Relaxed structures: WMo3S7Te

One point defect at a time was put into WMo3S7Te: S vacancy (site 7 of 7); Te interstitial. The perfect cell has 24 atoms. Its lattice was held, and the atoms relaxed.

WMo3S7Te (Pm), relaxed in r2SCAN+D3(BJ)-ATM:
{"group": "Pm", "cell": {"a": 5.552, "b": 3.219, "c": 12.871, "beta": 90.1}, "sites": [["Mo", "1a", 0.1719, 0, 0.2618], ["Mo", "1a", 0.8342, 0, 0.7435], ["Mo", "1b", 0.3338, 0.5, 0.7431], ["S", "1a", 0.1667, 0, 0.6234], ["S", "1a", 0.1691, 0, 0.8632], ["S", "1a", 0.8331, 0, 0.3788], ["S", "1b", 0.3317, 0.5, 0.3836], ["S", "1b", 0.3328, 0.5, 0.1423], ["S", "1b", 0.6671, 0.5, 0.8628], ["S", "1b", 0.6674, 0.5, 0.6235], ["Te", "1a", 0.8333, 0, 0.1112], ["W", "1b", 0.659, 0.5, 0.2629]]}

A neutral S vacancy (site 7 of 7) in WMo3S7Te (Pm), 24-atom cell, relaxed in r2SCAN+D3(BJ):
23
Lattice="5.544 3.2152 0.0045 -5.544 3.2152 -0.0045 0.011 -3.2152 12.724" pbc="T T T"
S 0.991 1.595 1.712
S -1.812 3.215 1.724
S 0.991 4.835 1.712
Mo -0.878 1.593 3.25
Mo 1.923 3.215 3.246
Mo -0.878 4.838 3.25
Mo -3.646 3.215 3.254
S -1.793 0 4.757
S -4.583 1.575 4.784
S 0.961 1.64 4.789
S -1.764 3.215 4.79
S 1.801 0 7.842
S 1.806 3.215 7.845
S -0.96 1.606 7.901
S 4.584 1.609 7.905
Mo 0.918 -1.608 9.412
W -1.923 0 9.397
W 3.619 0 9.394
Mo 0.918 1.608 9.412
S -3.731 0 10.947
S 1.813 0 10.948
Te -0.96 -1.613 11.349
Te -0.96 1.613 11.349

A neutral S vacancy (site 7 of 7) in WMo3S7Te (Pm), 24-atom cell, relaxed in rVV10:
23
Lattice="5.6258 3.2644 0.0026 -5.6258 3.2644 -0.0026 0.0069 -3.2644 12.814" pbc="T T T"
S 0.997 1.621 1.717
S -1.846 3.264 1.73
S 0.997 4.908 1.717
Mo -0.898 1.62 3.279
Mo -3.707 3.264 3.282
Mo 1.943 3.264 3.273
Mo -0.898 4.909 3.279
S -1.825 0 4.804
S -4.655 1.602 4.835
S 0.97 1.662 4.838
S -1.799 3.264 4.841
S 1.828 0 7.878
S -0.972 1.63 7.94
S 4.654 1.634 7.942
S 1.833 3.264 7.881
Mo 0.934 -1.633 9.471
W -1.95 0 9.456
W 3.675 0 9.45
Mo 0.934 1.633 9.471
S -3.783 0 11.029
S 1.843 0 11.028
Te -0.971 -1.638 11.449
Te -0.971 1.638 11.449

A neutral S vacancy (site 7 of 7) in WMo3S7Te (Pm), 24-atom cell, relaxed in r2SCAN+D3(BJ)-ATM:
23
Lattice="5.5517 3.2193 0.005 -5.5517 3.2193 -0.005 0.0121 -3.2193 12.8715" pbc="T T T"
S 0.996 1.597 1.754
S -1.81 3.219 1.764
S 0.996 4.841 1.754
Mo -0.875 1.595 3.29
Mo -3.647 3.219 3.295
Mo 1.927 3.219 3.289
Mo -0.875 4.844 3.29
S -1.792 0 4.796
S -4.586 1.578 4.826
S 0.965 1.641 4.831
S -1.762 3.219 4.83
S 1.802 0 7.951
S -0.964 1.608 8.01
S 4.588 1.611 8.015
S 1.806 3.219 7.953
Mo 0.917 -1.61 9.52
W -1.928 0 9.505
W 3.622 0 9.503
Mo 0.917 1.61 9.52
S -3.739 0 11.053
S 1.813 0 11.054
Te -0.963 -1.614 11.458
Te -0.963 1.614 11.458

A neutral Te interstitial in WMo3S7Te (Pm), 24-atom cell, relaxed in r2SCAN+D3(BJ) (doubtful: the cells may differ in a second way, such as a distortion that only some of them made, so their differences needn't come from the stated change):
25
Lattice="5.544 3.2152 0.0045 -5.544 3.2152 -0.0045 0.011 -3.2152 12.724" pbc="T T T"
S 1.349 4.236 0.276
Te 1.688 1.456 1.639
S -1.087 3.084 2.065
S 4.466 3.062 2.064
S 1.664 4.658 2.194
Mo -0.187 1.467 3.588
Mo -2.909 3.064 3.606
Mo 2.642 3.058 3.616
Mo -0.196 4.679 3.637
S -3.85 1.459 5.129
S 1.685 1.459 5.086
S -1.068 -0.131 5.154
S -1.077 3.068 5.153
S 1.007 -0.043 7.736
S 1.008 3.144 7.736
S -1.779 1.546 7.816
S 3.756 1.557 7.804
Mo 0.109 -1.669 9.25
W -2.728 -0.054 9.307
W 2.833 -0.05 9.297
Mo 0.104 1.566 9.291
S 0.994 -0.069 10.752
S -4.554 -0.027 10.81
Te -1.702 -1.657 11.245
Te -1.749 1.561 11.263

A neutral Te interstitial in WMo3S7Te (Pm), 24-atom cell, relaxed in rVV10 (doubtful: the cells may differ in a second way, such as a distortion that only some of them made, so their differences needn't come from the stated change):
25
Lattice="5.6258 3.2644 0.0026 -5.6258 3.2644 -0.0026 0.0069 -3.2644 12.814" pbc="T T T"
S 1.353 4.3 0.268
Te 1.718 1.481 1.63
S -1.099 3.135 2.073
S 4.536 3.113 2.07
S 1.692 4.737 2.213
Mo -0.185 1.493 3.618
Mo -2.944 3.119 3.639
Mo 2.687 3.107 3.645
Mo -0.198 4.755 3.669
S 1.716 1.487 5.135
S -1.079 -0.128 5.206
S -3.901 1.486 5.181
S -1.087 3.119 5.206
S 1.013 -0.048 7.775
S 3.804 1.577 7.843
S 1.014 3.188 7.774
S -1.814 1.565 7.857
Mo 0.103 -1.701 9.31
Mo 0.097 1.587 9.349
W -2.776 -0.06 9.369
W 2.868 -0.055 9.355
S 1 -0.076 10.825
S -4.629 -0.032 10.894
Te -1.734 -1.687 11.345
Te -1.781 1.58 11.361

A neutral Te interstitial in WMo3S7Te (Pm), 24-atom cell, relaxed in r2SCAN+D3(BJ)-ATM (doubtful: the cells may differ in a second way, such as a distortion that only some of them made, so their differences needn't come from the stated change):
25
Lattice="5.5517 3.2193 0.005 -5.5517 3.2193 -0.005 0.0121 -3.2193 12.8715" pbc="T T T"
S 1.371 4.306 0.314
Te 1.678 1.456 1.683
S -1.102 3.084 2.108
S 4.455 3.063 2.11
S 1.649 4.661 2.234
Mo -0.202 1.465 3.632
Mo -2.929 3.065 3.647
Mo 2.629 3.06 3.66
Mo -0.213 4.682 3.68
S 1.671 1.457 5.131
S -1.086 -0.134 5.2
S -3.873 1.459 5.172
S -1.095 3.067 5.198
S 1.024 -0.044 7.838
S 1.023 3.145 7.838
S -1.766 1.547 7.919
S 3.78 1.555 7.907
Mo 0.129 -1.672 9.356
W -2.716 -0.058 9.406
W 2.848 -0.052 9.4
Mo 0.12 1.563 9.397
S 1.012 -0.071 10.867
S -4.543 -0.031 10.911
Te -1.688 -1.661 11.344
Te -1.744 1.559 11.364
